Trigonal Ga2CCl2 from first principles

Ga2CCl2 was modelled from Ti2CCl2 (P-3m1) by replacing Ti by Ga.

Method
The geometry is from rVV10 (420 eV cutoff) under symmetry constraints. Values from r2SCAN+rVV10 follow a separate relaxation.

Computing times, on virtual CPUs of a shared Intel Xeon (Granite Rapids) server
Method | k-points | One run
rVV10 | 13×13×4 | 28 s on 1 CPU
r2SCAN+rVV10 | 13×13×4 | 27 s on 1 CPU
HSEsol | 7×7×2 | 84 s on 1 CPU
One run is the wall time to compute the 5-atom cell from scratch, at fixed geometry with those k-points, plus any analysis of its bands, orbitals and charges, which differs between methods.

The density of states is a broadened average over interpolated bands, and can be 20% or more from the value at the Fermi level itself. rVV10: This metal's shear constants change too much with the k-mesh or smearing to give. The formation energy's elemental references include diamond-cubic C. The geometry comes from the rVV10 functional, which tends to make lattice constants too large, by up to about 3%.

Structure
{"space_group": "P-3m1 (No. 164)", "abc_angstrom": [3.33, 3.33, 8.671], "angles": [90, 90, 120], "sites": [["C", "1b", 0, 0, 0.5], ["Cl", "2d", 0.3333, 0.6667, 0.1767], ["Ga", "2d", 0.6667, 0.3333, 0.3728]]}

Properties
Property | rVV10 | r2SCAN+rVV10
Band gap (eV) | 0.00 | 0.19
Formation energy (eV/atom) | −0.236 | −0.364
Volume per atom (Å³) | 16.65 | 15.84
Bulk modulus (GPa) | 48 | 55
Density of states at E_F (states/eV per atom) | 0.12 | n/a
Highest phonon at Γ (cm⁻¹) | 461 | 546

It has no band gap in rVV10, and the states at the Fermi level are mainly C p and Ga s.

Stability
At 0 K, rVV10 finds no imaginary vibration at the zone centre.